Relaxed structures: Cs2Tl3Br5

One point defect at a time was put into Cs2Tl3Br5: Tl vacancy (6-fold site); F interstitial. The perfect cell has 30 atoms. Its lattice was held, and the atoms relaxed.

Cs2Tl3Br5 (C2/m), relaxed in r2SCAN+D3(BJ)-ATM:
{"group": "C2/m", "cell": {"a": 17.485, "b": 4.712, "c": 12.399, "beta": 126.31}, "sites": [["Br", "2d", 0, 0.5, 0.5], ["Br", "4i", 0.095, 0.5, 0.9188], ["Br", "4i", 0.2052, 0, 0.304], ["Cs", "4i", 0.1672, 0, 0.7654], ["Tl", "2a", 0, 0, 0], ["Tl", "4i", 0.1134, 0.5, 0.3697]]}

A neutral Tl vacancy (6-fold site) in Cs2Tl3Br5 (C2/m), 30-atom cell, relaxed in r2SCAN:
{"group": "C2/m", "cell": {"a": 17.516, "b": 14.339, "c": 12.461, "beta": 126.17}, "sites": [["Br", "2d", 0, 0.5, 0.5], ["Br", "4h", 0, 0.1695, 0.5], ["Br", "4i", 0.0986, 0.5, 0.9224], ["Br", "4i", 0.1928, 0, 0.324], ["Br", "8j", 0.0931, 0.182, 0.9028], ["Br", "8j", 0.2041, 0.3315, 0.305], ["Cs", "4i", 0.166, 0, 0.767], ["Cs", "8j", 0.1785, 0.341, 0.7689], ["Tl", "4g", 0, 0.3313, 0], ["Tl", "4i", 0.11, 0.5, 0.3631], ["Tl", "8j", 0.107, 0.1723, 0.3665]]}

A neutral Tl vacancy (6-fold site) in Cs2Tl3Br5 (C2/m), 30-atom cell, relaxed in PBEsol:
{"group": "C2/m", "cell": {"a": 17.132, "b": 14.209, "c": 12.198, "beta": 126.0}, "sites": [["Br", "2d", 0, 0.5, 0.5], ["Br", "4h", 0, 0.1693, 0.5], ["Br", "4i", 0.0993, 0.5, 0.9231], ["Br", "4i", 0.1931, 0, 0.3239], ["Br", "8j", 0.0931, 0.1829, 0.9027], ["Br", "8j", 0.204, 0.3314, 0.3046], ["Cs", "4i", 0.1651, 0, 0.767], ["Cs", "8j", 0.1781, 0.3408, 0.7688], ["Tl", "4g", 0, 0.3317, 0], ["Tl", "4i", 0.1103, 0.5, 0.3628], ["Tl", "8j", 0.1084, 0.172, 0.3678]]}

A neutral Tl vacancy (6-fold site) in Cs2Tl3Br5 (C2/m), 30-atom cell, relaxed in r2SCAN+D3(BJ)-ATM:
{"group": "C2/m", "cell": {"a": 17.485, "b": 14.136, "c": 12.399, "beta": 126.31}, "sites": [["Br", "2d", 0, 0.5, 0.5], ["Br", "4h", 0, 0.17, 0.5], ["Br", "4i", 0.0981, 0.5, 0.9225], ["Br", "4i", 0.1921, 0, 0.3202], ["Br", "8j", 0.0935, 0.1802, 0.9048], ["Br", "8j", 0.2051, 0.3323, 0.3048], ["Cs", "4i", 0.1658, 0, 0.7673], ["Cs", "8j", 0.1779, 0.3409, 0.7691], ["Tl", "4g", 0, 0.3309, 0], ["Tl", "4i", 0.1107, 0.5, 0.3647], ["Tl", "8j", 0.1069, 0.1727, 0.3663]]}

A neutral F interstitial in Cs2Tl3Br5 (C2/m), 30-atom cell, relaxed in r2SCAN:
31
Lattice="-8.7578 -7.1695 0.0028 8.7578 -7.1695 -0.0028 -7.3504 0 10.0622" pbc="T T T"
Tl -7.998 -7.169 0.1
F -5.654 -7.169 0.622
Br -2.235 -11.836 0.946
Br -2.069 -7.169 0.911
Br -2.235 -2.503 0.946
Cs -4.801 -9.367 2.186
Cs -4.801 -4.972 2.186
Cs 4.17 -7.169 2.358
Br 1.355 -9.581 2.97
Br 1.355 -4.758 2.97
Br -8.009 -7.169 3.425
Tl -0.68 -7.169 3.738
Tl -0.908 -11.765 3.788
Tl -0.908 -2.574 3.788
Br -3.673 -7.169 5.027
Br -3.728 -11.919 5.061
Br -3.728 -2.42 5.061
Tl -6.607 -11.753 6.191
Tl -6.607 -2.585 6.191
Tl -6.615 -7.169 6.46
Br 0.551 -7.169 6.9
Br -8.769 -9.517 7.039
Br -8.769 -4.822 7.039
Cs -2.511 -9.427 7.707
Cs -2.511 -4.912 7.707
Cs -11.628 -7.169 8.061
Br -5.146 -11.564 8.927
Br -5.146 -2.775 8.927
Br -5.019 -7.169 9.287
Tl -7.373 -9.519 10.053
Tl -7.373 -4.82 10.053

A neutral F interstitial in Cs2Tl3Br5 (C2/m), 30-atom cell, relaxed in PBEsol:
31
Lattice="-8.5658 -7.1044 -0.0075 8.5658 -7.1044 0.0075 -7.1775 0 9.8622" pbc="T T T"
Tl -7.856 -7.104 0.078
F -5.494 -7.104 0.608
Br -2.189 -11.73 0.917
Br -2.003 -7.104 0.882
Br -2.189 -2.479 0.917
Cs -4.679 -9.283 2.139
Cs -4.679 -4.926 2.139
Cs 4.089 -7.104 2.322
Br 1.326 -9.493 2.917
Br 1.326 -4.715 2.917
Br -7.832 -7.104 3.34
Tl -0.869 -11.664 3.717
Tl -0.653 -7.104 3.676
Tl -0.869 -2.544 3.717
Br -3.591 -7.104 4.932
Br -3.641 -11.799 4.957
Br -3.641 -2.41 4.957
Tl -6.473 -11.671 6.065
Tl -6.473 -2.538 6.065
Tl -6.469 -7.104 6.33
Br 0.519 -7.104 6.794
Br -8.561 -9.444 6.891
Br -8.561 -4.765 6.891
Cs -2.466 -9.35 7.556
Cs -2.466 -4.859 7.556
Cs -11.353 -7.104 7.885
Br -5.021 -11.48 8.762
Br -5.021 -2.729 8.762
Br -4.898 -7.104 9.108
Tl -7.198 -9.441 9.852
Tl -7.198 -4.767 9.852

A neutral F interstitial in Cs2Tl3Br5 (C2/m), 30-atom cell, relaxed in r2SCAN+D3(BJ)-ATM:
31
Lattice="-8.7426 -7.0682 0.0038 8.7426 -7.0682 -0.0038 -7.3388 0 9.9942" pbc="T T T"
Tl -8.006 -7.068 0.103
F -5.654 -7.068 0.618
Br -2.213 -11.689 0.925
Br -2.089 -7.068 0.908
Br -2.213 -2.447 0.925
Cs -4.79 -9.251 2.172
Cs -4.79 -4.885 2.172
Cs 4.176 -7.068 2.343
Br 1.37 -9.432 2.935
Br 1.37 -4.704 2.935
Br -7.981 -7.068 3.408
Tl -0.684 -7.068 3.72
Tl -0.907 -11.579 3.772
Tl -0.907 -2.558 3.772
Br -3.726 -11.748 5.031
Br -3.67 -7.068 4.984
Br -3.726 -2.388 5.031
Tl -6.598 -11.559 6.141
Tl -6.598 -2.578 6.141
Tl -6.593 -7.068 6.415
Br 0.559 -7.068 6.861
Br -8.78 -9.357 7.005
Br -8.78 -4.779 7.005
Cs -2.498 -9.282 7.655
Cs -2.498 -4.854 7.655
Cs -11.627 -7.068 7.995
Br -5.136 -11.382 8.867
Br -5.136 -2.755 8.867
Br -5.012 -7.068 9.237
Tl -7.366 -9.378 9.983
Tl -7.366 -4.758 9.983
